Relaxed structures: Cs2SrZn2S4

Films of Cs2SrZn2S4 were cut with (010) or (110) faces. Each has the bulk's composition, and bare surfaces. Indices refer to the conventional cell of the ordered crystal (C2/m). The in-plane lattice was held at the bulk's, and all atoms relaxed.

The (010) surface of Cs2SrZn2S4 (C2/m), 8.1 Å film, relaxed in PBEsol:
36
Lattice="15.0286 0 0 -1.4551 7.9586 0 0 0 19.0988" pbc="T T F"
S 0.185 2.131 6.382
S 13.389 5.827 6.382
S 3.962 3.539 6.615
S 9.611 4.419 6.615
Cs 9.584 0.778 6.695
Cs 3.989 7.181 6.695
Zn 2.276 2.032 6.831
Sr 6.787 3.979 6.761
Zn 11.297 5.927 6.831
Sr 0 0 8.236
Cs 12.605 3.141 8.253
Cs 0.969 4.818 8.253
S 3.032 0.503 8.537
S 6.78 1.849 8.542
S 6.793 6.11 8.542
S 10.541 7.456 8.537
Zn 4.555 2.405 8.596
Zn 9.018 5.554 8.596
Zn 2.232 1.574 10.503
Zn 11.342 6.384 10.503
S 0.006 2.13 10.557
S 3.755 3.477 10.562
S 9.819 4.482 10.562
S 13.567 5.828 10.557
Cs 9.21 0.839 10.846
Cs 4.363 7.12 10.846
Sr 6.787 3.979 10.863
Sr 0 0 12.338
Zn 4.51 1.948 12.268
Zn 9.063 6.011 12.268
Cs 12.231 3.201 12.403
Cs 1.342 4.757 12.403
S 2.825 0.44 12.484
S 10.749 7.518 12.484
S 6.602 1.848 12.717
S 6.971 6.11 12.717

The (110) surface of Cs2SrZn2S4 (C2/m), 11.8 Å film, relaxed in PBEsol:
27
Lattice="8.0905 0 0 -2.6938 7.6662 0 0 0 24.5254" pbc="T T F"
S 2.639 0.302 6.564
Cs 4.173 3.197 7.168
Zn -0.552 6.054 7.442
S 0.672 4.194 7.808
Sr 0.592 1.272 8.295
S 5.694 5.943 9.001
Cs 2.122 7.005 9.253
Zn -0.789 4.171 9.627
S 6.337 2.137 9.872
S 2.227 1.215 10.605
Zn -1.397 6.848 10.993
Cs 3.869 3.998 11.342
S 0.176 5.129 11.634
Sr 0 2.156 12.263
S 5.22 6.85 12.891
Cs 4.221 0.315 13.184
Zn -1.297 5.131 13.533
S 5.863 3.097 13.921
S 1.754 2.176 14.653
Zn 0.789 0.142 14.899
Cs 3.274 4.974 15.273
S -0.297 6.036 15.524
Sr -0.592 3.041 16.23
S 7.418 0.118 16.717
Zn 5.948 5.925 17.083
Cs 3.918 1.116 17.358
S 5.451 4.011 17.961
